Relaxed structures: Cu2GeS3

Films of Cu2GeS3 with (010) faces were cut to different thicknesses. Each has the bulk's composition, and bare surfaces. Indices refer to the conventional cell of the ordered crystal (Fdd2). The in-plane lattice was held at the bulk's, and all atoms relaxed.

Cu2GeS3 (Fdd2), relaxed in r2SCAN (VASP):
{"group": "Fdd2", "cell": {"a": 7.462, "b": 22.411, "c": 10.484}, "sites": [["Cu", "8a", 0, 0, 0.0015], ["Cu", "8a", 0, 0, 0.5048], ["Cu", "16b", 0.0054, 0.3312, 0.0062], ["Ge", "16b", 0.0166, 0.1678, 0.0047], ["S", "16b", 0.0002, 0.4158, 0.1258], ["S", "16b", 0.0019, 0.0828, 0.1329], ["S", "16b", 0.0026, 0.2527, 0.6285]]}

Cu2GeS3 (Fdd2), relaxed in PBEsol (GPAW):
{"group": "Fdd2", "cell": {"a": 7.438, "b": 22.317, "c": 10.476}, "sites": [["Cu", "8a", 0, 0, 0.0011], ["Cu", "8a", 0, 0, 0.505], ["Cu", "16b", 0.0055, 0.3315, 0.0061], ["Ge", "16b", 0.0157, 0.1679, 0.0047], ["S", "16b", 0.001, 0.4181, 0.6327], ["S", "16b", 0.0027, 0.2515, 0.63], ["S", "16b", 0.0027, 0.084, 0.6247]]}

The (010) surface of Cu2GeS3 (Fdd2), 5.6 Å film, relaxed in r2SCAN (VASP):
12
Lattice="6.4346 0.0079 0 -2.1142 6.0774 0 0 0 16.75" pbc="T T F"
S 2.035 0.801 6.305
S 4.235 3.9 6.305
Cu 2.384 2.884 7.118
Ge -1.883 5.913 7.054
S 5.174 0.903 8.273
Cu 2.919 0.216 8.375
Cu 5.079 3.258 8.375
S 0.899 3.938 8.477
Cu -1.891 5.919 9.632
Ge 2.392 2.878 9.696
S 2.074 0.858 10.445
S 4.195 3.844 10.445

The (010) surface of Cu2GeS3 (Fdd2), 5.6 Å film, relaxed in PBEsol (GPAW):
12
Lattice="6.4237 0.0001 0 -2.1179 6.0646 0 0 0 16.75" pbc="T T F"
S 2.05 0.8 6.308
S 4.227 3.866 6.308
Cu 2.382 2.87 7.113
Ge -1.891 5.903 7.078
S 5.146 0.908 8.314
Cu 2.906 0.217 8.375
Cu 5.059 3.249 8.375
S 0.875 3.94 8.436
Cu -1.889 5.902 9.637
Ge 2.38 2.871 9.672
S 2.074 0.834 10.442
S 4.202 3.832 10.442

The (010) surface of Cu2GeS3 (Fdd2), 11.2 Å film, relaxed in r2SCAN (VASP):
24
Lattice="6.4346 0.0079 0 -2.1142 6.0774 0 0 0 22.3296" pbc="T T F"
S 2.085 0.741 6.336
S 4.241 3.854 6.255
Cu 2.422 2.832 7.021
Ge -1.858 5.855 7.013
Cu 5.215 3.204 8.214
Cu 3.121 0.069 8.265
S 5.279 0.864 8.295
S 0.988 3.854 8.426
Cu 6.294 0.048 10.184
S 2.034 0.872 10.207
Ge 2.106 3.221 10.221
S 4.233 3.828 10.224
Ge 3.163 0.183 12.109
S 5.29 0.789 12.106
Cu 5.237 3.087 12.146
S 0.977 3.911 12.123
S 2.045 0.816 13.904
S 4.222 3.903 14.034
Cu 6.272 0.165 14.115
Cu 2.064 3.108 14.065
Ge -0.801 2.816 15.316
Cu 1.365 5.871 15.308
S 1.028 3.78 15.993
S 5.298 0.815 16.075

The (010) surface of Cu2GeS3 (Fdd2), 11.2 Å film, relaxed in PBEsol (GPAW):
24
Lattice="6.4237 0.0001 0 -2.1179 6.0646 0 0 0 22.3296" pbc="T T F"
S 4.207 3.812 6.27
S 2.094 0.718 6.368
Cu 2.412 2.792 7.067
Ge -1.855 5.814 7.098
Cu 5.211 3.229 8.224
Cu 3.124 0.092 8.306
S 5.255 0.897 8.333
S 0.978 3.87 8.41
Cu 6.283 0.026 10.173
S 2.015 0.855 10.196
Ge 2.096 3.21 10.22
S 4.245 3.811 10.232
Ge 3.155 0.177 12.11
S 5.304 0.779 12.097
S 0.956 3.888 12.134
Cu 5.224 3.059 12.157
S 2.037 0.838 13.92
Cu 2.065 3.124 14.024
S 4.196 3.93 13.996
Cu 6.269 0.196 14.106
Ge -0.797 2.781 15.232
Cu 1.353 5.824 15.262
S 1.035 3.751 15.961
S 5.266 0.779 16.06

The (010) surface of Cu2GeS3 (Fdd2), 16.7 Å film, relaxed in r2SCAN (VASP):
36
Lattice="6.4346 0.0079 0 -2.1142 6.0774 0 0 0 27.9091" pbc="T T F"
S 4.252 3.843 6.233
S 2.116 0.716 6.333
Cu 2.441 2.809 7.01
Ge -1.837 5.84 6.998
Cu 5.251 3.204 8.183
Cu 3.15 0.057 8.272
S 5.3 0.864 8.266
S 1.017 3.842 8.416
Cu 6.31 0.042 10.146
S 2.06 0.854 10.214
Ge 2.135 3.2 10.209
S 4.255 3.824 10.198
Ge 3.206 0.172 12.122
S 5.32 0.796 12.064
Cu 5.254 3.082 12.106
S 0.984 3.898 12.109
S 2.069 0.799 13.912
Cu 6.351 0.067 13.955
Cu 2.104 3.083 13.955
S 4.248 3.869 13.997
Cu 3.143 0.108 15.803
S 5.323 0.8 15.845
Ge 5.215 3.002 15.787
S 0.964 3.871 15.8
S 2.114 0.807 17.711
Ge 2.004 3.014 17.7
S 4.194 3.859 17.695
Cu 6.361 0.115 17.763
S 1.029 3.859 19.493
S 5.252 0.797 19.643
Cu 5.305 3.093 19.637
Cu 3.027 0.072 19.726
Cu 2.473 2.854 20.899
Ge -1.799 5.894 20.911
S 4.342 3.852 21.576
S 2.095 0.804 21.676

The (010) surface of Cu2GeS3 (Fdd2), 16.7 Å film, relaxed in PBEsol (GPAW):
36
Lattice="6.4237 0.0001 0 -2.1179 6.0646 0 0 0 27.9091" pbc="T T F"
S 4.207 3.803 6.26
S 2.118 0.696 6.385
Cu 2.424 2.775 7.074
Ge -1.837 5.795 7.107
Cu 5.232 3.23 8.205
Cu 3.149 0.081 8.326
S 5.271 0.899 8.319
S 0.997 3.858 8.421
Cu 6.305 0.016 10.139
S 2.044 0.832 10.223
Ge 2.115 3.185 10.227
S 4.26 3.805 10.217
Ge 3.204 0.164 12.138
S 5.342 0.779 12.067
Cu 5.25 3.046 12.107
S 0.964 3.871 12.14
S 2.06 0.799 13.943
Cu 6.346 0.055 13.955
Cu 2.104 3.067 13.955
S 4.231 3.857 13.966
Cu 3.161 0.104 15.802
S 5.332 0.765 15.842
Ge 5.207 2.986 15.771
S 0.97 3.878 15.769
S 2.118 0.789 17.692
Ge 1.997 3.018 17.682
S 4.194 3.861 17.687
Cu 6.37 0.107 17.77
S 0.992 3.852 19.488
S 5.195 0.792 19.59
Cu 5.268 3.065 19.583
Cu 2.981 0.06 19.704
Cu 2.485 2.862 20.835
Ge -1.771 5.888 20.802
S 4.347 3.836 21.524
S 2.102 0.839 21.649
